Relaxed structures: GaAl4As4Sb

Films of GaAl4As4Sb with (100) faces were cut to different thicknesses. Each has the bulk's composition, and bare surfaces. Indices refer to the conventional cell of the ordered crystal (I-4m2). The in-plane lattice was held at the bulk's, and all atoms relaxed.

GaAl4As4Sb (I-4m2), relaxed in HSE06 (VASP):
{"group": "I-4m2", "cell": {"a": 4.083, "c": 28.86}, "sites": [["Al", "4e", 0, 0, 0.0967], ["Al", "4e", 0, 0, 0.3064], ["As", "4f", 0, 0.5, 0.1451], ["As", "4f", 0, 0.5, 0.5486], ["Ga", "2b", 0, 0, 0.5], ["Sb", "2d", 0, 0.5, 0.75]]}

The (100) surface of GaAl4As4Sb (I-4m2), 4.1 Å film, relaxed in HSE06 (VASP):
20
Lattice="4.0826 0 0 0 28.8607 0 0 0 15.0443" pbc="T T F"
Sb 0 22.108 5.825
As 0 10.117 6.042
As 0 4.808 6.508
As 0 16.134 6.546
As 0 27.387 6.565
Al 2.041 11.095 6.975
Al 2.041 22.993 7.194
Ga 2.041 28.471 7.35
Al 2.041 17.148 7.388
Al 2.041 5.689 7.519
Al 0 20.12 7.526
Al 0 2.718 7.656
Ga 0 14.041 7.695
Al 0 8.563 7.851
Al 0 25.525 8.069
As 2.041 1.704 8.498
As 2.041 12.956 8.479
As 2.041 19.238 8.537
As 2.041 24.547 9.003
Sb 2.041 7.677 9.219

The (100) surface of GaAl4As4Sb (I-4m2), 4.1 Å film, relaxed in PBEsol (VASP):
20
Lattice="4.0887 0 0 0 28.8123 0 0 0 15.0443" pbc="T T F"
Sb 0 22.136 5.822
As 0 10.096 5.976
As 0 4.868 6.479
As 0 27.288 6.529
As 0 16.103 6.651
Al 2.044 11.014 6.993
Al 2.044 22.938 7.258
Ga 2.044 28.377 7.305
Al 2.044 5.722 7.529
Al 2.044 17.129 7.488
Al 0 20.128 7.515
Al 0 2.723 7.557
Ga 0 13.971 7.739
Al 0 8.532 7.787
Al 0 25.42 8.051
As 2.044 1.697 8.393
As 2.044 12.882 8.515
As 2.044 19.274 8.565
As 2.044 24.502 9.068
Sb 2.044 7.73 9.222

The (100) surface of GaAl4As4Sb (I-4m2), 4.1 Å film, relaxed in r2SCAN (VASP):
20
Lattice="4.0879 0 0 0 28.8405 0 0 0 15.0443" pbc="T T F"
Sb 0 22.109 5.821
As 0 10.105 6.029
As 0 4.82 6.519
As 0 16.118 6.596
As 0 27.346 6.574
Al 2.044 11.078 6.955
Al 2.044 22.991 7.192
Ga 2.044 28.433 7.337
Al 2.044 17.133 7.416
Al 2.044 5.701 7.517
Al 0 20.121 7.527
Al 0 2.712 7.628
Ga 0 14.012 7.708
Al 0 8.57 7.852
Al 0 25.498 8.09
As 2.044 1.697 8.448
As 2.044 12.926 8.47
As 2.044 19.241 8.525
As 2.044 24.525 9.015
Sb 2.044 7.689 9.223

The (100) surface of GaAl4As4Sb (I-4m2), 6.1 Å film, relaxed in HSE06 (VASP):
30
Lattice="4.0826 0 0 0 28.8607 0 0 0 17.0887" pbc="T T F"
Sb 0 21.577 6.113
As 0 4.158 6.323
As 0 10.275 6.318
As 0 15.889 6.304
As 0 27.379 6.327
Al 2.041 5.373 6.871
Al 2.041 11.466 6.916
Al 2.041 17.082 6.904
Al 2.041 22.957 6.91
Ga 2.041 28.591 6.924
As 2.041 1.581 8.544
Al 0 3.018 8.544
Sb 2.041 7.444 8.544
Al 0 9.14 8.544
As 2.041 13.298 8.544
Ga 0 14.753 8.544
As 2.041 18.904 8.544
Al 0 20.353 8.544
As 2.041 24.78 8.544
Al 0 26.224 8.544
Al 2.041 5.373 10.218
Al 2.041 11.466 10.173
Al 2.041 17.082 10.185
Al 2.041 22.957 10.179
Ga 2.041 28.591 10.165
As 0 4.158 10.766
As 0 10.275 10.77
As 0 15.889 10.785
As 0 27.379 10.762
Sb 0 21.577 10.976

The (100) surface of GaAl4As4Sb (I-4m2), 6.1 Å film, relaxed in PBEsol (VASP):
30
Lattice="4.0887 0 0 0 28.8123 0 0 0 17.0887" pbc="T T F"
Sb 0 21.53 6.1
As 0 4.135 6.308
As 0 10.256 6.3
As 0 15.845 6.292
As 0 27.328 6.313
Al 2.044 5.35 6.895
Al 2.044 11.447 6.931
Al 2.044 17.043 6.916
Al 2.044 22.905 6.93
Ga 2.044 28.527 6.942
As 2.044 1.582 8.544
Al 0 3.025 8.544
Sb 2.044 7.451 8.544
Al 0 9.159 8.544
As 2.044 13.302 8.544
Ga 0 14.757 8.544
As 2.044 18.886 8.544
Al 0 20.342 8.544
As 2.044 24.756 8.544
Al 0 26.205 8.544
Ga 2.044 28.527 10.146
Al 2.044 5.35 10.193
Al 2.044 11.447 10.158
Al 2.044 17.043 10.173
Al 2.044 22.905 10.159
As 0 4.135 10.781
As 0 10.256 10.789
As 0 15.845 10.797
As 0 27.328 10.776
Sb 0 21.53 10.989

The (100) surface of GaAl4As4Sb (I-4m2), 6.1 Å film, relaxed in r2SCAN (VASP):
30
Lattice="4.0879 0 0 0 28.8405 0 0 0 17.0887" pbc="T T F"
Sb 0 21.558 6.107
As 0 4.151 6.325
As 0 10.286 6.32
As 0 15.878 6.302
As 0 27.357 6.329
Al 2.044 5.364 6.865
Al 2.044 11.473 6.909
Al 2.044 17.068 6.893
Al 2.044 22.94 6.903
Ga 2.044 28.561 6.928
As 2.044 1.574 8.544
Al 0 3.006 8.544
Sb 2.044 7.442 8.544
Al 0 9.144 8.544
As 2.044 13.299 8.544
Ga 0 14.752 8.544
As 2.044 18.882 8.544
Al 0 20.328 8.544
As 2.044 24.759 8.544
Al 0 26.2 8.544
Al 2.044 5.364 10.224
Al 2.044 11.473 10.179
Al 2.044 17.068 10.195
Al 2.044 22.94 10.186
Ga 2.044 28.561 10.161
As 0 4.151 10.763
As 0 10.286 10.769
As 0 15.878 10.787
As 0 27.357 10.76
Sb 0 21.558 10.981

The (100) surface of GaAl4As4Sb (I-4m2), 8.2 Å film, relaxed in HSE06 (VASP):
40
Lattice="4.0826 0 0 0 28.8607 0 0 0 19.133" pbc="T T F"
As 0 4.028 6.141
As 0 10.358 6.079
Sb 0 21.626 6.297
As 0 15.988 6.351
As 0 27.283 6.443
Al 2.041 5.22 6.736
Al 2.041 11.447 6.855
Al 2.041 17.085 7.127
Ga 2.041 28.467 7.1
Al 2.041 22.895 7.285
Al 0 9.004 8.128
Al 0 2.922 8.336
Sb 2.041 7.346 8.277
Ga 0 14.636 8.416
As 2.041 13.211 8.515
As 2.041 1.528 8.577
Al 0 20.268 8.603
Al 0 26.138 8.62
As 2.041 18.852 8.788
As 2.041 24.735 8.865
As 0 4.421 10.345
As 0 10.305 10.268
Al 2.041 5.837 10.53
Al 2.041 11.708 10.513
As 0 15.959 10.556
As 0 27.642 10.618
Ga 2.041 0.206 10.717
Al 2.041 17.353 10.797
Sb 0 21.776 10.856
Al 2.041 23.435 11.005
Al 0 8.464 11.848
Al 0 2.654 12.006
Ga 0 14.037 12.033
Al 0 25.878 12.278
Al 0 19.65 12.397
As 2.041 12.853 12.69
As 2.041 1.558 12.782
Sb 2.041 7.196 12.836
As 2.041 18.458 12.992
As 2.041 24.789 13.054

The (100) surface of GaAl4As4Sb (I-4m2), 8.2 Å film, relaxed in PBEsol (VASP):
40
Lattice="4.0887 0 0 0 28.8123 0 0 0 19.133" pbc="T T F"
As 0 4.004 6.127
As 0 10.339 6.053
As 0 15.947 6.342
Sb 0 21.587 6.287
As 0 27.238 6.433
Al 2.044 5.19 6.768
Al 2.044 11.417 6.87
Al 2.044 17.04 7.149
Ga 2.044 28.407 7.119
Al 2.044 22.836 7.32
Al 0 9.008 8.119
Al 0 2.921 8.335
Sb 2.044 7.346 8.278
Ga 0 14.62 8.416
As 2.044 13.205 8.514
As 2.044 1.527 8.584
Al 0 20.246 8.602
Al 0 26.11 8.621
As 2.044 18.831 8.795
As 2.044 24.709 8.874
As 0 4.425 10.338
As 0 10.303 10.259
Al 2.044 5.84 10.531
Al 2.044 11.704 10.512
As 0 15.934 10.549
As 0 27.611 10.619
Ga 2.044 0.214 10.717
Al 2.044 17.327 10.798
Sb 0 21.752 10.855
Al 2.044 23.414 11.014
Al 0 8.43 11.813
Al 0 2.634 11.984
Ga 0 14.001 12.014
Al 0 25.823 12.263
Al 0 19.596 12.365
As 2.044 12.832 12.7
As 2.044 1.541 12.791
Sb 2.044 7.181 12.846
As 2.044 18.41 13.006
As 2.044 24.745 13.08

The (100) surface of GaAl4As4Sb (I-4m2), 8.2 Å film, relaxed in r2SCAN (VASP):
40
Lattice="4.0879 0 0 0 28.8405 0 0 0 19.133" pbc="T T F"
As 0 4.014 6.14
As 0 10.364 6.084
Sb 0 21.604 6.298
As 0 15.973 6.355
As 0 27.267 6.452
Al 2.044 5.206 6.715
Al 2.044 11.454 6.842
Al 2.044 17.072 7.116
Ga 2.044 28.443 7.105
Al 2.044 22.885 7.269
Al 0 9.002 8.128
Al 0 2.916 8.338
Sb 2.044 7.338 8.255
Ga 0 14.631 8.424
As 2.044 13.209 8.51
As 2.044 1.529 8.572
Al 0 20.249 8.615
Al 0 26.12 8.626
As 2.044 18.834 8.783
As 2.044 24.717 8.858
As 0 4.413 10.35
As 0 10.297 10.275
Al 2.044 5.829 10.518
Al 2.044 11.699 10.507
As 0 15.949 10.561
As 0 27.629 10.623
Ga 2.044 0.211 10.709
Al 2.044 17.337 10.795
Sb 0 21.758 10.878
Al 2.044 23.422 11.005
Al 0 8.465 11.864
Al 0 2.652 12.017
Ga 0 14.023 12.028
Al 0 25.874 12.291
Al 0 19.627 12.418
As 2.044 12.846 12.681
As 2.044 1.553 12.778
Sb 2.044 7.183 12.835
As 2.044 18.434 12.993
As 2.044 24.784 13.049
